Crystal record: CoHgC4N4Se3S (P1)

This crystal was modelled from CdHgC4N4Se4 (I-4) by replacing 25% of the Se by S in an ordered pattern, then replacing Cd by Co.

Our DFT code relaxed the cell in r2SCAN, with our DFT code's soft PAW datasets, plane waves to 500 eV, Gaussian smearing of 0.02 eV. That geometry also served for G0W0@HSE06 (VASP).

Computing times, on virtual CPUs of a shared AMD EPYC server
Method | k-points | One run
r2SCAN (our DFT code) | 5×5×3 | 5.3 min on 4 CPUs
r2SCAN (our DFT code, second run) | 5×5×3 | 2.3 min on 2 CPUs
HSE06 (VASP) | 3×3×2 | not given
r2SCANh (our DFT code) | 4×4×2 | 4.6 min on 4 CPUs
G0W0@HSE06 (VASP) | 2×2×1 | not given
evGW0@r2SCAN (VASP) | 2×2×1 | not given
PBEsol+DMFT (w2dynamics) | 8×4×4 | not given
One run is the wall time to compute the 14-atom cell from scratch, at fixed geometry with those k-points, plus any analysis of its bands, orbitals and charges, which differs between methods. Semilocal runs correct the energies, forces and stresses of r2SCANh (our DFT code) for a coarse k-mesh, and a single run's time leaves them out. DMFT's k-points and times are for primitive cells, which can have fewer atoms, and one run covers its bands and all the iterations of its loop.

The G0W0@HSE06 gap is rough, as its basis and k-mesh aren't fully converged. Spin-orbit coupling is left out of the properties listed below, though the crystal holds Hg. The formation energy's elemental references include diamond-cubic C and the S8 molecule. Bulk CoHgC4N4Se3S was computed with parallel spins. At its relaxed geometry under PBEsol, the lower of two antiparallel starts ends within 15 meV per magnetic atom, so the true order is left open.

Band gap (eV): r2SCAN gives 1.83, G0W0@HSE06 gives 4.18
Formation energy (eV/atom): r2SCAN gives 0.184
Spin moment per atom (μB): r2SCAN gives 0.21
Volume per atom (Å³): r2SCAN gives 21.75

The self-consistent evGW0@r2SCAN in the program VASP gives a band gap of 3.52 eV. PBEsol in our DFT code disagrees on the formation energy, giving 0.330 eV/atom. The machine-learned potential MACE-MPA-0 disagrees on the volume per atom, giving 23.46 Å³. Dynamical mean-field theory (PBEsol+DMFT in w2dynamics; U = 8.1 eV and J = 0.88 eV on Co d; a static U of 6 eV on N p and 3 eV on S p and 3 eV on Se p) describes the paramagnet at 600 K. Such results depend on U and J, and a gap is typically 0.6 eV off. The paramagnet is an insulator, whose states are 18% Co d just below the gap and 7% just above. It has a gap of about 2.6 eV and unscreened d moments of up to 2.7 μB.

At 0 K, r2SCAN finds no imaginary vibration at the zone centre. In r2SCAN it is unstable against its elements.

The crystal is triclinic (P1). Its primitive cell in extended XYZ format, in Å:
14
Lattice="-5.6126 5.6452 2.4542 5.6084 -5.6184 2.3842 5.5893 5.5953 -2.3949" pbc="T T T"
C 3.126 0.767 0.52
C 4.83 -2.401 1.894
C 8.009 -0.801 0.538
C 6.393 2.428 1.911
N 4.066 0.463 -0.105
N 5.127 -1.483 2.546
N 1.468 5.157 2.364
N 0.458 7.131 0.166
S 1.834 1.217 1.408
Se -1.286 1.864 3.322
Se 3.814 4.309 -0.862
Se 6.933 3.817 0.913
Co -0.039 5.638 1.272
Hg 5.57 5.611 2.387